Crystal record: ZnBe4S2Se3 (I-4m2)

This crystal was modelled from CdHg4S2Se3 (I-4m2; itself made from CdHg4Se5 by substitution) by replacing Cd by Zn, then replacing Hg by Be.

Structure relaxed by r2SCAN in the program VASP. Also run on that structure: the hybrid HSE06 (VASP). Relaxed separately: PBEsol (VASP) and the machine-learned potential SevenNet-l3i5.

Computing times, on virtual CPUs of a shared Intel Xeon server
Method | k-points | One run
r2SCAN (VASP) | 7×7×7 | 5.7 min on 2 CPUs
PBEsol (VASP) | 7×7×7 | 2.1 min on 1 CPU
HSE06 (VASP) | 4×4×4 | 4.9 min on 16 CPUs
SevenNet-l3i5 | n/a | under 1 s on 1 CPU
One run is the wall time to compute the 10-atom cell from scratch, at fixed geometry with those k-points, plus any analysis of its bands, orbitals and charges, which differs between methods.

The formation energy's elemental references include the S8 molecule.

Tetragonal, I-4m2 (No. 119), with a = 3.637 Å, c = 25.863 Å
S 4f (1/2, 0, 0.0553)
Se 2d (1/2, 0, 1/4), 4f (0, 1/2, 0.1498)
Zn 2b (0, 0, 1/2)
Be 4e (0, 0, 0.0995), 4e (0, 0, 0.3001)

Zn has 4 S at 2.31 Å.

At 0 K, SevenNet-l3i5 finds no imaginary vibration in a supercell of 40 atoms.

Property | r2SCAN | HSE06 | PBEsol | SevenNet-l3i5
Band gap (eV) | 3.20 | 3.66 | 2.56 | n/a
Formation energy (eV/atom) | −0.993 | n/a | −0.851 | −0.858
Volume per atom (Å³) | 17.10 | n/a | 16.79 | 17.35
Bulk modulus (GPa) | n/a | n/a | n/a | 79
Harmonic-mean hole mass (m_e) | 0.43 | n/a | 0.40 | n/a

In r2SCAN the gap is indirect; the valence edge is mainly Se p and S p.